Y6As2Sb3Bi (C2/m)

The starting structure is a calculated one from the Alexandria database (agm004601706).

Method
Structure relaxed by r2SCAN in the program VASP. Relaxed separately: PBEsol (VASP) and the machine-learned potential PET-OMAD-S.

Computing times, on virtual CPUs of a shared Intel Xeon server
Method | k-points | One run
r2SCAN (VASP) | 7×4×7 | not given
r2SCAN (GPAW) | 7×4×7 | 27 min on 8 CPUs
PBEsol (VASP) | 7×4×7 | not given
OFR2 (VASP) | 7×4×7 | not given
HSE06 (VASP) | 8×4×8 | not given
PET-OMAD-S | n/a | under 1 s on 1 CPU
One run is the wall time to compute the 12-atom cell from scratch, at fixed geometry with those k-points, plus any analysis of its bands, orbitals and charges, which differs between methods. HSE06 (VASP) takes its exact exchange from every second k-point along each axis.

The density of states is a broadened average over interpolated bands, and can be 20% or more from the value at the Fermi level itself. The k-mesh alone can make changes of about 3% in the density of states, so its trend here is hardly resolved.

Structure
data_Y6As2Sb3Bi
_symmetry_space_group_name_H-M 'C2/m'
_symmetry_Int_Tables_number 12
_cell_length_a 18.796
_cell_length_b 4.307
_cell_length_c 8.649
_cell_angle_alpha 90
_cell_angle_beta 103.28
_cell_angle_gamma 90
loop_
_atom_site_label
_atom_site_fract_x
_atom_site_fract_y
_atom_site_fract_z
As1 0.3317 0 0.664
Y1 0.1704 0 0.0976
Y2 0.1713 0 0.5749
Y3 0.5063 0 0.2574
Sb1 0 0 0.5
Sb2 0.336 0 0.1681
Bi1 0 0 0

Properties
Method | Formation energy (eV/atom) | Volume per atom (Å³) | Bulk modulus (GPa) | Density of states within 0.4 eV of E_F (states/eV per atom)
r2SCAN | −1.482 | 28.40 | n/a | 0.11
PBEsol | −1.263 | 27.22 | n/a | 0.17
PET-OMAD-S | −1.275 | 27.18 | 65 | n/a

It has no band gap in r2SCAN. It has none in HSE06 either.

Stability
At 0 K, PET-OMAD-S finds no imaginary vibration in a supercell of 24 atoms.